Relaxed structures: Ca4Te3Se

The amount of Bi in Ca4Te3Se was varied, by putting it in place of one Ca atom (next to 2 Se and 4 Te) in cells of 32, 16 and 8 atoms. In each cell the atoms and the lattice relaxed.

Bi substituting for Ca (next to 2 Se and 4 Te) in Ca4Te3Se (Pm-3m), 6.25% Bi, spin-polarized, relaxed in PBEsol (GPAW):
{"group": "I4/mmm", "cell": {"a": 12.397, "c": 12.518}, "sites": [["Bi", "2b", 0, 0, 0.5], ["Ca", "2a", 0, 0, 0], ["Ca", "4c", 0, 0.5, 0], ["Ca", "8h", 0.249, 0.249, 0], ["Ca", "16n", 0, 0.2492, 0.2484], ["Se", "4d", 0, 0.5, 0.25], ["Se", "4e", 0, 0, 0.2352], ["Te", "8f", 0.25, 0.25, 0.25], ["Te", "8i", 0, 0.252, 0], ["Te", "8j", 0, 0.2483, 0.5]]}

Bi substituting for Ca (next to 2 Se and 4 Te) in Ca4Te3Se (Pm-3m), 12.5% Bi, spin-polarized, relaxed in PBEsol (GPAW):
{"group": "I4/mmm", "cell": {"a": 8.768, "c": 12.661}, "sites": [["Bi", "2b", 0, 0, 0.5], ["Ca", "2a", 0, 0, 0], ["Ca", "4c", 0, 0.5, 0], ["Ca", "8f", 0.25, 0.25, 0.25], ["Se", "4e", 0, 0, 0.2313], ["Te", "4d", 0, 0.5, 0.25], ["Te", "8h", 0.2482, 0.2482, 0.5]]}

Bi substituting for Ca (next to 2 Se and 4 Te) in Ca4Te3Se (Pm-3m), 25% Bi, spin-polarized, relaxed in PBEsol (GPAW):
8
Lattice="6.2317 0 0 0 6.2317 0 0 0 6.3038" pbc="T T T"
Ca 0 0 0
Te 3.116 0 0
Te 0 3.116 0
Bi 3.116 3.116 0
Te 0 0 3.152
Ca 3.116 0 3.152
Ca 0 3.116 3.152
Se 3.116 3.116 3.152
